Ni5Ag2Sn (I4/mmm)

Ni5Ag2Sn was built from Ni5Cu2Sn (I4/mmm) by replacing Cu by Ag.

How was it computed?
The geometry is from PBEsol (our DFT code, 420 eV cutoff) under symmetry constraints. Values from the hybrid HSE06 (our DFT code) and the machine-learned potential SevenNet-0 follow a separate relaxation.

Computing times, on virtual CPUs of a shared AMD EPYC server
Method | k-points | One run
PBEsol (our DFT code) | 11×11×11 | 64 s on 1 CPU
v2-sregTM (VASP) | 11×11×11 | not given
r2SCAN (GPAW) | 11×11×11 | not given
HSE06 (our DFT code) | 9×9×9 | 37 s on 16 CPUs
SevenNet-0 | n/a | under 1 s on 1 CPU
One run is the wall time to compute the 8-atom cell from scratch, at fixed geometry with those k-points, plus any analysis of its bands, orbitals and charges, which differs between methods.

The properties listed below are for a state with no moment on Ni. HSE06 tends to make a metal's bands too wide and its moments too large, so a GGA is often nearer to measurement. The density of states is a broadened average over interpolated bands, and can be 20% or more from the value at the Fermi level itself.

Where are the atoms?
data_Ni5Ag2Sn
_symmetry_space_group_name_H-M 'I4/mmm'
_symmetry_Int_Tables_number 139
_cell_length_a 3.831
_cell_length_b 3.831
_cell_length_c 14.117
_cell_angle_alpha 90
_cell_angle_beta 90
_cell_angle_gamma 90
loop_
_atom_site_label
_atom_site_fract_x
_atom_site_fract_y
_atom_site_fract_z
Ni1 0 0 0
Ni2 0 0.5 0.119
Ag1 0 0 0.2485
Sn1 0 0 0.5

What does the calculation predict?
Formation energy (eV/atom): PBEsol gives 0.020, HSE06 gives 0.100, SevenNet-0 gives 0.033
Volume per atom (Å³): PBEsol gives 12.95, HSE06 gives 13.24, SevenNet-0 gives 13.62
Bulk modulus (GPa): PBEsol gives 174, SevenNet-0 gives 134
Density of states at E_F (states/eV per atom): PBEsol gives 0.98, HSE06 gives 0.29
Shear modulus (GPa): PBEsol gives 61, SevenNet-0 gives 38
Debye temperature from elasticity (K): PBEsol gives 350, SevenNet-0 gives 282
Highest phonon at Γ (cm⁻¹): PBEsol gives 257, SevenNet-0 gives 225

It has no band gap in PBEsol, and the states at the Fermi level are mainly Ni d. It has none in HSE06 either.

What is known of its stability?
At 0 K, PBEsol finds no imaginary vibration at the zone centre, though SevenNet-0 finds a vibration that is very soft or unstable.